Relaxed structures: V2Ru2Ga

Films of V2Ru2Ga were cut with (001) or (010) faces. Each has the bulk's composition, and bare surfaces. Indices refer to the conventional cell of the ordered crystal (Cmcm). The in-plane lattice was held at the bulk's, and all atoms relaxed.

V2Ru2Ga (Cmcm), relaxed in PBEsol:
{"group": "Cmcm", "cell": {"a": 2.999, "b": 21.124, "c": 4.153}, "sites": [["Ga", "4c", 0, 0.1514, 0.25], ["Ru", "4c", 0, 0.352, 0.25], ["Ru", "4c", 0, 0.4529, 0.75], ["V", "4c", 0, 0.0513, 0.75], ["V", "4c", 0, 0.2461, 0.75]]}

V2Ru2Ga (Cmcm), relaxed in r2SCAN+SOC:
{"group": "Cmcm", "cell": {"a": 3.011, "b": 21.206, "c": 4.183}, "sites": [["Ga", "4c", 0, 0.1514, 0.25], ["Ru", "4c", 0, 0.3524, 0.25], ["Ru", "4c", 0, 0.4534, 0.75], ["V", "4c", 0, 0.0519, 0.75], ["V", "4c", 0, 0.2461, 0.75]]}

The (001) surface of V2Ru2Ga (Cmcm), 8.3 Å film, relaxed in r2SCAN:
20
Lattice="10.7112 0.0005 0 -0.4233 2.981 0 0 0 19.2332" pbc="T T F"
Ga 3.174 0.451 6.468
Ru 7.458 1.059 6.527
V 9.2 2.827 6.462
Ru 0.752 1.627 6.559
V 5.225 2.263 6.631
V 1.097 0.156 8.486
V 5.2 0.738 8.544
Ru 9.525 1.353 8.542
Ru 2.916 1.935 8.616
Ga 7.15 2.536 8.586
Ga 3.138 0.446 10.647
Ru 7.372 1.047 10.617
Ru 0.763 1.629 10.691
V 5.088 2.243 10.69
V 9.191 2.826 10.747
V 5.063 0.719 12.602
Ru 9.536 1.354 12.674
Ru 2.83 1.922 12.706
V 1.088 0.155 12.771
Ga 7.114 2.531 12.765

The (001) surface of V2Ru2Ga (Cmcm), 8.3 Å film, relaxed in PBEsol:
20
Lattice="10.6679 0.0003 0 -0.4216 2.9692 0 0 0 19.2332" pbc="T T F"
Ga 3.161 0.449 6.456
Ru 7.427 1.055 6.547
V 9.162 2.816 6.492
Ru 0.755 1.622 6.574
V 5.203 2.253 6.661
V 1.097 0.156 8.489
V 5.185 0.736 8.557
Ru 9.487 1.347 8.554
Ru 2.91 1.928 8.614
Ga 7.122 2.526 8.598
Ga 3.124 0.444 10.635
Ru 7.336 1.042 10.619
Ru 0.759 1.622 10.68
V 5.061 2.233 10.676
V 9.149 2.814 10.744
V 5.043 0.716 12.573
V 1.085 0.154 12.741
Ru 9.492 1.348 12.659
Ru 2.819 1.915 12.687
Ga 7.085 2.521 12.778

The (001) surface of V2Ru2Ga (Cmcm), 8.3 Å film, relaxed in r2SCAN+SOC:
20
Lattice="10.7086 -0.0003 0 -0.4234 2.9817 0 0 0 19.2332" pbc="T T F"
Ga 3.173 0.451 6.467
Ru 7.454 1.059 6.527
V 9.198 2.827 6.461
Ru 0.753 1.628 6.559
V 5.225 2.263 6.629
V 1.096 0.156 8.487
V 5.198 0.738 8.543
Ru 9.522 1.352 8.542
Ru 2.915 1.935 8.617
Ga 7.147 2.536 8.586
Ga 3.138 0.446 10.647
Ru 7.37 1.047 10.617
Ru 0.763 1.629 10.691
V 5.088 2.243 10.69
V 9.189 2.826 10.746
V 5.06 0.719 12.604
Ru 9.532 1.354 12.674
Ru 2.831 1.923 12.706
V 1.087 0.154 12.772
Ga 7.112 2.531 12.766

The (010) surface of V2Ru2Ga (Cmcm), 10.6 Å film, relaxed in r2SCAN:
10
Lattice="4.1832 0 0 0 3.0109 0 0 0 21.5739" pbc="T T F"
V 1.046 0 6.555
Ru 3.137 1.505 6.595
Ru 1.046 1.505 8.602
Ga 3.137 0 8.714
V 1.046 0 10.684
V 3.137 1.505 10.89
Ga 1.046 1.505 12.86
Ru 3.137 0 12.972
Ru 1.046 0 14.978
V 3.137 1.505 15.019

The (010) surface of V2Ru2Ga (Cmcm), 10.6 Å film, relaxed in PBEsol:
10
Lattice="4.1532 0 0 0 2.999 0 0 0 21.5739" pbc="T T F"
V 1.038 0 6.573
Ru 3.115 1.499 6.606
Ru 1.038 1.499 8.61
Ga 3.115 0 8.723
V 1.038 0 10.699
V 3.115 1.499 10.875
Ga 1.038 1.499 12.851
Ru 3.115 0 12.964
Ru 1.038 0 14.968
V 3.115 1.499 15.001

The (010) surface of V2Ru2Ga (Cmcm), 10.6 Å film, relaxed in r2SCAN+SOC:
10
Lattice="4.1836 0 0 0 3.0116 0 0 0 21.5739" pbc="T T F"
V 1.046 0 6.556
Ru 3.138 1.506 6.596
Ru 1.046 1.506 8.602
Ga 3.138 0 8.714
V 1.046 0 10.685
V 3.138 1.506 10.889
Ga 1.046 1.506 12.86
Ru 3.138 0 12.972
Ru 1.046 0 14.978
V 3.138 1.506 15.018
